Trigonal ScIn2Y3Al6N12 from first principles

ScIn2Y3Al6N12 was derived from InGaAl2N4 (P3m1; itself made from AlN by substitution) by replacing Ga by Y, then replacing 33.3% of the In by Sc in an ordered pattern.

The geometry is from PBE (GPAW, 850 eV cutoff) under symmetry constraints. Single-point runs followed with the hybrid PBE0 (VASP). Values from the machine-learned potential PET-OMAD-S+D3(BJ) follow a separate relaxation.

Computing times, on virtual CPUs of a shared server
Method | k-points | One run
PBE (GPAW) | 4×4×2 | 5.5 min on 8 CPUs
SCAN (VASP) | 4×4×2 | not given
PBE0 (VASP) | 2×2×1 | not given
PET-OMAD-S+D3(BJ) | n/a | under 1 s on 1 CPU
One run is the wall time to compute the 24-atom cell from scratch, at fixed geometry with those k-points, plus any analysis of its bands, orbitals and charges, which differs between methods.

{"space_group": "P31m (No. 157)", "abc_angstrom": [5.869, 5.869, 11.016], "angles": [90, 90, 120], "sites": [["N", "1a", 0, 0, 0.4458], ["N", "2b", 0.3333, 0.6667, 0.4518], ["N", "3c", 0, 0.3259, 0.1809], ["N", "1a", 0, 0, 0.9594], ["N", "2b", 0.3333, 0.6667, 0.9587], ["N", "3c", 0, 0.3327, 0.6672], ["Al", "3c", 0, 0.3309, 0.4966], ["Al", "3c", 0, 0.334, 0.0093], ["Y", "1a", 0, 0, 0.7476], ["Y", "2b", 0.3333, 0.6667, 0.7467], ["Sc", "1a", 0, 0, 0.248], ["In", "2b", 0.3333, 0.6667, 0.2516]]}

At 0 K, PET-OMAD-S+D3(BJ) finds it unstable against strain.

Band gap (eV): PBE gives 1.82, PBE0 gives 3.68
Formation energy (eV/atom): PBE gives −0.985, PET-OMAD-S+D3(BJ) gives −1.179
Volume per atom (Å³): PBE gives 13.69, PET-OMAD-S+D3(BJ) gives 13.11

In PBE the gap is direct in this ordered cell; the valence edge is mainly N p.